Relaxed structures: Hf2Mn3Ga

One point defect at a time was put into Hf2Mn3Ga: Hf-on-Mn antisite; Mn-on-Ga antisite; Ga-on-Hf antisite. The perfect cell has 24 atoms. Its lattice was held, and the atoms relaxed.

Hf2Mn3Ga (R-3m), relaxed in PBEsol:
{"group": "R-3m", "cell": {"a": 4.853, "c": 12.4}, "sites": [["Ga", "3a", 0, 0, 0], ["Hf", "6c", 0, 0, 0.3804], ["Mn", "9d", 0, 0.5, 0.5]]}

A neutral Hf-on-Mn antisite in Hf2Mn3Ga (R-3m), 24-atom cell, relaxed in PBEsol:
{"group": "C2/m", "cell": {"a": 9.987, "b": 9.707, "c": 6.964, "beta": 92.28}, "sites": [["Ga", "4h", 0, 0.2485, 0.5], ["Ga", "4i", 0.2417, 0.5, 0.9988], ["Hf", "2a", 0, 0, 0], ["Hf", "4i", 0.1267, 0.5, 0.6161], ["Hf", "4i", 0.1324, 0, 0.6158], ["Hf", "8j", 0.1212, 0.2571, 0.8764], ["Mn", "2b", 0, 0.5, 0], ["Mn", "4f", 0.25, 0.25, 0.5], ["Mn", "8j", 0.1237, 0.3759, 0.2526], ["Mn", "8j", 0.1347, 0.1309, 0.2575]]}

A neutral Hf-on-Mn antisite in Hf2Mn3Ga (R-3m), 24-atom cell, relaxed in r2SCAN:
{"group": "C2/m", "cell": {"a": 10.058, "b": 9.755, "c": 7.006, "beta": 92.44}, "sites": [["Ga", "4h", 0, 0.2484, 0.5], ["Ga", "4i", 0.2424, 0.5, 0.999], ["Hf", "2a", 0, 0, 0], ["Hf", "4i", 0.1276, 0.5, 0.6151], ["Hf", "4i", 0.1331, 0, 0.6156], ["Hf", "8j", 0.1206, 0.2578, 0.8772], ["Mn", "2b", 0, 0.5, 0], ["Mn", "4f", 0.25, 0.25, 0.5], ["Mn", "8j", 0.1233, 0.376, 0.2525], ["Mn", "8j", 0.1354, 0.1322, 0.2584]]}

A neutral Mn-on-Ga antisite in Hf2Mn3Ga (R-3m), 24-atom cell, spin-polarized, relaxed in PBEsol:
{"group": "R-3m", "cell": {"a": 9.707, "c": 12.4}, "sites": [["Ga", "9e", 0, 0.5, 0], ["Hf", "6c", 0, 0, 0.3798], ["Hf", "18h", 0.0034, 0.5017, 0.621], ["Mn", "3a", 0, 0, 0], ["Mn", "18g", 0, 0.2515, 0.5], ["Mn", "18h", 0.0828, 0.1656, 0.1641]]}

A neutral Mn-on-Ga antisite in Hf2Mn3Ga (R-3m), 24-atom cell, spin-polarized, relaxed in r2SCAN (doubtful):
{"group": "R-3m", "cell": {"a": 9.755, "c": 12.5}, "sites": [["Ga", "9e", 0, 0.5, 0], ["Hf", "6c", 0, 0, 0.3766], ["Hf", "18h", 0.001, 0.5005, 0.3781], ["Mn", "3a", 0, 0, 0], ["Mn", "18g", 0, 0.2453, 0.5], ["Mn", "18h", 0.0845, 0.1689, 0.1599]]}

A neutral Ga-on-Hf antisite in Hf2Mn3Ga (R-3m), 24-atom cell, relaxed in PBEsol:
{"group": "R3m", "cell": {"a": 9.707, "c": 12.4}, "sites": [["Ga", "3a", 0, 0, 0.3863], ["Ga", "3a", 0, 0, 0.9998], ["Ga", "9b", 0.168, 0.336, 0.3333], ["Hf", "3a", 0, 0, 0.6151], ["Hf", "9b", 0.0001, 0.5, 0.3804], ["Hf", "9b", 0.1697, 0.3394, 0.9549], ["Mn", "9b", 0.0817, 0.1634, 0.1669], ["Mn", "9b", 0.1636, 0.0818, 0.8329], ["Mn", "18c", 0.0869, 0.4192, 0.1656]]}

A neutral Ga-on-Hf antisite in Hf2Mn3Ga (R-3m), 24-atom cell, relaxed in r2SCAN:
{"group": "R3m", "cell": {"a": 9.755, "c": 12.5}, "sites": [["Ga", "3a", 0, 0, 0.0003], ["Ga", "3a", 0, 0, 0.3878], ["Ga", "9b", 0.1686, 0.3372, 0.3333], ["Hf", "3a", 0, 0, 0.6141], ["Hf", "9b", 0.1667, 0.3335, 0.7146], ["Hf", "9b", 0.1704, 0.3407, 0.9544], ["Mn", "9b", 0.0821, 0.1642, 0.167], ["Mn", "9b", 0.1638, 0.0819, 0.8333], ["Mn", "18c", 0.0865, 0.4185, 0.165]]}
